Computed properties of Sc10Ge3Si3 (P-62m)

This crystal was modelled from Y10Ge3Si3 (P-62m) by replacing Y by Sc.

How was it computed?
We optimised the atoms and lattice with plane-wave PBE in Quantum ESPRESSO, keeping the symmetry. For comparison we relaxed it with the machine-learned potential MACE-MPA-0.

Computing times, on virtual CPUs of a shared server
Method | k-points | One run
PBE (Quantum ESPRESSO) | 4×4×5 | 2 min on 8 CPUs
MACE-MPA-0 | n/a | under 1 s on 1 CPU
One run is the wall time to compute the 16-atom cell from scratch, at fixed geometry with those k-points, plus any analysis of its bands, orbitals and charges, which differs between methods.

The density of states is a broadened average over interpolated bands, and can be 20% or more from the value at the Fermi level itself.

What does the calculation predict?
Method | Formation energy (eV/atom) | Volume per atom (Å³) | Bulk modulus (GPa) | Density of states within 0.4 eV of E_F (states/eV per atom)
PBE | −0.807 | 19.94 | n/a | 0.68
MACE-MPA-0 | −0.808 | 20.04 | 78 | n/a

It has no band gap in PBE, and the states at the Fermi level are mainly Sc d.

What is known of its stability?
At 0 K, MACE-MPA-0 finds no imaginary vibration in a supercell of 32 atoms.

Where are the atoms?
data_Sc10Ge3Si3
_symmetry_space_group_name_H-M 'P-62m'
_symmetry_Int_Tables_number 189
_cell_length_a 7.925
_cell_length_b 7.925
_cell_length_c 5.865
_cell_angle_alpha 90
_cell_angle_beta 90
_cell_angle_gamma 120
loop_
_atom_site_label
_atom_site_fract_x
_atom_site_fract_y
_atom_site_fract_z
Si1 0 0.6059 0.5
Ge1 0 0.3947 0
Sc1 0.3333 0.6667 0.2529
Sc2 0 0.7588 0
Sc3 0 0.2413 0.5